Relaxed structures: Hg2ZnSTe2

In Hg2ZnSTe2, one Hg atom in 8 (next to 4 Te) was replaced by Li, Al or Cu. All runs used one cell of 24 atoms, in which the atoms and the lattice relaxed.

Hg2ZnSTe2 (P3m1), relaxed in PBEsol (VASP):
{"group": "P3m1", "cell": {"a": 4.355, "c": 10.647}, "sites": [["Hg", "1b", "1/3", "2/3", 0.6796], ["Hg", "1c", "2/3", "1/3", 0.306], ["S", "1a", 0, 0, 0.236], ["Te", "1b", "1/3", "2/3", 0.9398], ["Te", "1c", "2/3", "1/3", 0.5693], ["Zn", "1a", 0, 0, 0.0193]]}

Hg2ZnSTe2 (P3m1), relaxed in vdW-DF3-opt2 (Quantum ESPRESSO):
{"group": "P3m1", "cell": {"a": 4.395, "c": 10.775}, "sites": [["Hg", "1b", "1/3", "2/3", 0.6808], ["Hg", "1c", "2/3", "1/3", 0.3054], ["S", "1a", 0, 0, 0.235], ["Te", "1b", "1/3", "2/3", 0.9407], ["Te", "1c", "2/3", "1/3", 0.5685], ["Zn", "1a", 0, 0, 0.0196]]}

Li substituting for Hg (next to 4 Te) in Hg2ZnSTe2 (P3m1), 1 in 8, spin-polarized, relaxed in PBEsol (VASP):
{"group": "P3m1", "cell": {"a": 8.566, "c": 10.728}, "sites": [["Hg", "1c", "2/3", "1/3", 0.6919], ["Hg", "3d", 0.013, 0.5065, 0.3229], ["Hg", "3d", 0.1674, 0.3349, 0.6907], ["Li", "1a", 0, 0, 0.3085], ["S", "1b", "1/3", "2/3", 0.7658], ["S", "3d", 0.3345, 0.1672, 0.7647], ["Te", "1a", 0, 0, 0.0651], ["Te", "1c", "2/3", "1/3", 0.4299], ["Te", "3d", 0.1552, 0.3103, 0.4308], ["Te", "3d", 0.5005, 0.001, 0.0638], ["Zn", "1b", "1/3", "2/3", 0.9813], ["Zn", "3d", 0.3275, 0.1638, 0.9794]]}

Al substituting for Hg (next to 4 Te) in Hg2ZnSTe2 (P3m1), 1 in 8, relaxed in PBEsol (VASP):
{"group": "P3m1", "cell": {"a": 8.703, "c": 10.604}, "sites": [["Al", "1a", 0, 0, 0.3304], ["Hg", "1c", "2/3", "1/3", 0.7088], ["Hg", "3d", 0.165, 0.33, 0.6978], ["Hg", "3d", 0.5046, 0.0092, 0.3163], ["S", "1b", "1/3", "2/3", 0.7525], ["S", "3d", 0.33, 0.165, 0.7653], ["Te", "1a", 0, 0, 0.0766], ["Te", "1c", "2/3", "1/3", 0.4385], ["Te", "3d", 0.0022, 0.5011, 0.0555], ["Te", "3d", 0.1613, 0.3226, 0.4238], ["Zn", "1b", "1/3", "2/3", 0.9704], ["Zn", "3d", 0.3323, 0.1662, 0.9821]]}

Al substituting for Hg (next to 4 Te) in Hg2ZnSTe2 (P3m1), 1 in 8, relaxed in vdW-DF3-opt2 (Quantum ESPRESSO):
{"group": "P3m1", "cell": {"a": 8.781, "c": 10.714}, "sites": [["Al", "1a", 0, 0, 0.3319], ["Hg", "1c", "2/3", "1/3", 0.7136], ["Hg", "3d", 0.165, 0.33, 0.6967], ["Hg", "3d", 0.506, 0.012, 0.3148], ["S", "1b", "1/3", "2/3", 0.7521], ["S", "3d", 0.3287, 0.1643, 0.7665], ["Te", "1a", 0, 0, 0.0789], ["Te", "1c", "2/3", "1/3", 0.4417], ["Te", "3d", 0.0022, 0.5011, 0.054], ["Te", "3d", 0.161, 0.3221, 0.4229], ["Zn", "1b", "1/3", "2/3", 0.9693], ["Zn", "3d", 0.3309, 0.1655, 0.9825]]}

Cu substituting for Hg (next to 4 Te) in Hg2ZnSTe2 (P3m1), 1 in 8, spin-polarized, relaxed in PBEsol (VASP):
{"group": "P3m1", "cell": {"a": 8.582, "c": 10.601}, "sites": [["Cu", "1a", 0, 0, 0.3227], ["Hg", "1c", "2/3", "1/3", 0.7014], ["Hg", "3d", 0.0059, 0.5029, 0.3213], ["Hg", "3d", 0.1663, 0.3327, 0.6864], ["S", "1b", "1/3", "2/3", 0.7586], ["S", "3d", 0.3306, 0.1653, 0.7664], ["Te", "1a", 0, 0, 0.0832], ["Te", "1c", "2/3", "1/3", 0.4347], ["Te", "3d", 0.1537, 0.3073, 0.4226], ["Te", "3d", 0.5001, 0.0002, 0.0605], ["Zn", "1b", "1/3", "2/3", 0.9767], ["Zn", "3d", 0.3235, 0.1618, 0.9837]]}

Cu substituting for Hg (next to 4 Te) in Hg2ZnSTe2 (P3m1), 1 in 8, spin-polarized, relaxed in r2SCAN (VASP):
{"group": "P3m1", "cell": {"a": 8.656, "c": 10.687}, "sites": [["Cu", "1a", 0, 0, 0.3241], ["Hg", "1c", "2/3", "1/3", 0.7028], ["Hg", "3d", 0.0047, 0.5023, 0.3202], ["Hg", "3d", 0.1661, 0.3322, 0.6856], ["S", "1b", "1/3", "2/3", 0.7586], ["S", "3d", 0.3302, 0.1651, 0.7677], ["Te", "1a", 0, 0, 0.0833], ["Te", "1c", "2/3", "1/3", 0.4355], ["Te", "3d", 0.0002, 0.5001, 0.0598], ["Te", "3d", 0.1542, 0.3085, 0.4223], ["Zn", "1b", "1/3", "2/3", 0.9754], ["Zn", "3d", 0.3232, 0.1616, 0.9844]]}
